Crystal record: YGa2BN4 (P3m1)

YGa2BN4 was modelled from ScAl2BN4 (P3m1; itself made from AlN by substitution) by replacing Al by Ga, then replacing Sc by Y.

Method
Our DFT code relaxed the cell in r2SCAN, with our DFT code's soft PAW datasets, plane waves to 500 eV, Gaussian smearing of 0.02 eV. That geometry also served for G0W0@PBE (VASP). A copy was also relaxed with the machine-learned potential PET-MAD-S 1.6.

A machine-learned potential finds that this structure, once disturbed, distorts and gains at least 296 meV per atom. The G0W0@PBE gap is rough, as its k-mesh is coarse.

Properties
Property | Method and value
Band gap (eV) | r2SCAN gives 2.06, G0W0@PBE gives 2.51
Formation energy (eV/atom) | r2SCAN gives −0.547, PET-MAD-S 1.6 gives −0.569
Volume per atom (Å³) | r2SCAN gives 11.59, PET-MAD-S 1.6 gives 11.69
Harmonic-mean electron mass (m_e) | r2SCAN gives 0.237
Harmonic-mean hole mass (m_e) | r2SCAN gives 0.76
Mean electronic permittivity | r2SCAN gives 6.62

In r2SCAN the gap is nearly direct; the valence edge is mainly N p.

Stability
At 0 K, r2SCAN finds it unstable, with imaginary vibration at the zone centre (down to 131i cm⁻¹).

Structure
The crystal is trigonal (P3m1). Its primitive cell in extended XYZ format, in Å:
8
Lattice="3.1974 0 0 -1.5987 2.769 0 0 0 10.4746" pbc="T T T"
B 1.599 0.923 10.464
N 0 0 4.737
N 1.599 0.923 1.444
N 0 0 9.958
N 1.599 0.923 7.358
Ga 1.599 0.923 5.425
Ga 0 0 8.014
Y 0 0 2.461

Y has 4 N at 2.11 to 2.28 Å; Ga has 4 N at 1.93 to 1.97 Å; B has 4 N at 1.45 to 1.91 Å.

Computing times, on virtual CPUs of a shared Intel Xeon (Granite Rapids) server
Method | k-points | One run
r2SCAN (our DFT code) | 9×9×2 | 45 s on 1 CPU
r2SCAN (VASP) | 9×9×2 | not given
SCAN (GPAW) | 9×9×2 | not given
HSE06 (PySCF) | 5×5×1 | not given
G0W0@PBE (VASP) | 4×4×1 | not given
PET-MAD-S 1.6 | n/a | under 1 s on 1 CPU
One run is the wall time to compute the 8-atom cell from scratch, at fixed geometry with those k-points, plus any analysis of its bands, orbitals and charges, which differs between methods.